Relaxed structures: SnGe4STe4

Biaxial strain was applied to SnGe4STe4 in the (11-20) plane. Positive strain is tensile. Indices refer to the conventional cell of the ordered crystal (R3m). The atoms and the rest of the lattice relaxed, so that the only stress is the imposed one.

SnGe4STe4 (R3m), -1.5% biaxial strain in the (11-20) plane, relaxed in rev-vdW-DF2 (VASP):
{"group": "Cm", "cell": {"a": 7.151, "b": 4.222, "c": 17.688, "beta": 97.74}, "sites": [["Ge", "2a", 0.1969, 0, 0.5988], ["Ge", "2a", 0.2963, 0.5, 0.3956], ["Ge", "2a", 0.3968, 0, 0.1934], ["Ge", "2a", 0.497, 0.5, 0.9913], ["S", "2a", 0.4024, 0.5, 0.7004], ["Sn", "2a", 0.0934, 0.5, 0.7757], ["Te", "2a", 0.004, 0.5, 0.5124], ["Te", "2a", 0.1031, 0, 0.3093], ["Te", "2a", 0.2032, 0.5, 0.1073], ["Te", "2a", 0.3034, 0, 0.9054]]}

SnGe4STe4 (R3m), -0.75% biaxial strain in the (11-20) plane, relaxed in rev-vdW-DF2 (VASP):
{"group": "Cm", "cell": {"a": 7.205, "b": 4.207, "c": 17.823, "beta": 97.74}, "sites": [["Ge", "2a", 0.1979, 0, 0.5982], ["Ge", "2a", 0.2973, 0.5, 0.395], ["Ge", "2a", 0.3973, 0, 0.1929], ["Ge", "2a", 0.497, 0.5, 0.9911], ["S", "2a", 0.4014, 0.5, 0.701], ["Sn", "2a", 0.0925, 0.5, 0.7754], ["Te", "2a", 0.0041, 0.5, 0.5126], ["Te", "2a", 0.1032, 0, 0.3096], ["Te", "2a", 0.203, 0.5, 0.1078], ["Te", "2a", 0.3028, 0, 0.9061]]}

SnGe4STe4 (R3m), +0.75% biaxial strain in the (11-20) plane, relaxed in rev-vdW-DF2 (VASP):
{"group": "Cm", "cell": {"a": 7.314, "b": 4.176, "c": 18.092, "beta": 97.74}, "sites": [["Ge", "2a", 0.2004, 0, 0.597], ["Ge", "2a", 0.299, 0.5, 0.394], ["Ge", "2a", 0.3979, 0, 0.1921], ["Ge", "2a", 0.4967, 0.5, 0.9905], ["S", "2a", 0.3996, 0.5, 0.702], ["Sn", "2a", 0.0907, 0.5, 0.7749], ["Te", "2a", 0.0046, 0.5, 0.513], ["Te", "2a", 0.1035, 0, 0.3103], ["Te", "2a", 0.2026, 0.5, 0.1086], ["Te", "2a", 0.3016, 0, 0.9071]]}

SnGe4STe4 (R3m), +1.5% biaxial strain in the (11-20) plane, relaxed in rev-vdW-DF2 (VASP):
{"group": "Cm", "cell": {"a": 7.369, "b": 4.162, "c": 18.227, "beta": 97.74}, "sites": [["Ge", "2a", 0.2017, 0, 0.5965], ["Ge", "2a", 0.3001, 0.5, 0.3934], ["Ge", "2a", 0.3986, 0, 0.1917], ["Ge", "2a", 0.4966, 0.5, 0.9902], ["S", "2a", 0.3981, 0.5, 0.7027], ["Sn", "2a", 0.0895, 0.5, 0.7747], ["Te", "2a", 0.0047, 0.5, 0.5133], ["Te", "2a", 0.1037, 0, 0.3106], ["Te", "2a", 0.2026, 0.5, 0.1091], ["Te", "2a", 0.301, 0, 0.9076]]}

SnGe4STe4 (R3m), +1.5% biaxial strain in the (11-20) plane, other dimensions held, relaxed in rev-vdW-DF2 (VASP):
{"group": "Cm", "cell": {"a": 7.369, "b": 4.192, "c": 18.227, "beta": 97.74}, "sites": [["Ge", "2a", 0.2008, 0, 0.5963], ["Ge", "2a", 0.2991, 0.5, 0.3933], ["Ge", "2a", 0.3981, 0, 0.1916], ["Ge", "2a", 0.4967, 0.5, 0.99], ["S", "2a", 0.3991, 0.5, 0.7029], ["Sn", "2a", 0.0901, 0.5, 0.7745], ["Te", "2a", 0.0047, 0.5, 0.5134], ["Te", "2a", 0.1036, 0, 0.3107], ["Te", "2a", 0.2027, 0.5, 0.1092], ["Te", "2a", 0.3015, 0, 0.9077]]}
